Computed properties of Ta10SiGe (C2/m)

Ta10SiGe was derived from Ta5Sn (Cmmm) by replacing Sn by Ge, then replacing 50% of the Ge by Si in an ordered pattern.

PBEsol: plane-wave DFT (our DFT code), gave the structure
HSE06: hybrid DFT (our DFT code), relaxed for itself
PET-OMat-S: machine-learned potential, relaxed for itself

Computing times, on virtual CPUs of a shared AMD EPYC server
Method | k-points | One run
PBEsol (our DFT code) | 9×9×7 | 2.2 min on 2 CPUs
r2SCAN (our DFT code) | 9×9×7 | 78 s on 2 CPUs
MS1 (VASP) | 9×9×7 | not given
HSE06 (our DFT code) | 9×9×7 | 70 s on 16 CPUs
HSE12s (our DFT code) | 9×9×7 | 81 s on 16 CPUs
PET-OMat-S | n/a | under 1 s on 1 CPU
One run is the wall time to compute the 12-atom cell from scratch, at fixed geometry with those k-points, plus any analysis of its bands, orbitals and charges, which differs between methods.

HSE06 tends to make a metal's bands too wide and its moments too large, so a GGA is often nearer to measurement. The density of states is a broadened average over interpolated bands, and can be 20% or more from the value at the Fermi level itself. The k-mesh alone changes the proportions of a cell here by 5.3%, so axial ratios and single lattice constants are uncertain by about that much.

data_Ta10SiGe
_symmetry_space_group_name_H-M 'C2/m'
_symmetry_Int_Tables_number 12
_cell_length_a 8.885
_cell_length_b 6.881
_cell_length_c 7.038
_cell_angle_alpha 90
_cell_angle_beta 108.36
_cell_angle_gamma 90
loop_
_atom_site_label
_atom_site_fract_x
_atom_site_fract_y
_atom_site_fract_z
Si1 0 0 0
Ge1 0 0.5 0
Ta1 0.25 0.25 0
Ta2 0.0822 0.248 0.3283
Ta3 0.1688 0 0.6766
Ta4 0.3308 0 0.3238

Formation energy (eV/atom): PBEsol gives −0.131, HSE06 gives −0.185, PET-OMat-S gives −0.110
Volume per atom (Å³): PBEsol gives 17.02, HSE06 gives 17.37, PET-OMat-S gives 17.59
Bulk modulus (GPa): PET-OMat-S gives 184
Density of states within 0.4 eV of E_F (states/eV per atom): PBEsol gives 0.81, HSE06 gives 0.56
Shear modulus (GPa): PET-OMat-S gives 49
Debye temperature from elasticity (K): PET-OMat-S gives 234

It has no band gap in PBEsol, and the states at the Fermi level are mainly Ta d. It has none in HSE06 or HSE12s either. r2SCAN in our DFT code disagrees on the shear modulus, giving 65 GPa.

At 0 K, PBEsol finds almost no stiffness against one strain, though r2SCAN in our DFT code finds no imaginary vibration at the zone centre.